Relaxed structures: In5Sb3Bi2

In In5Sb3Bi2, every In atom was replaced by Al or Ga. Each began in the structure of In5Sb3Bi2, and the atoms and the lattice relaxed within its symmetry.

Ga5Sb3Bi2 (R3m), held on the lattice of In5Sb3Bi2, relaxed in PBE (VASP):
{"group": "R3m", "cell": {"a": 4.757, "c": 58.143}, "sites": [["Bi", "3a", 0, 0, 0.049], ["Bi", "3a", 0, 0, 0.4512], ["Ga", "3a", 0, 0, 0.2008], ["Ga", "3a", 0, 0, 0.4], ["Ga", "3a", 0, 0, 0.5991], ["Ga", "3a", 0, 0, 0.8025], ["Ga", "3a", 0, 0, 0.9975], ["Sb", "3a", 0, 0, 0.25], ["Sb", "3a", 0, 0, 0.6484], ["Sb", "3a", 0, 0, 0.8515]]}
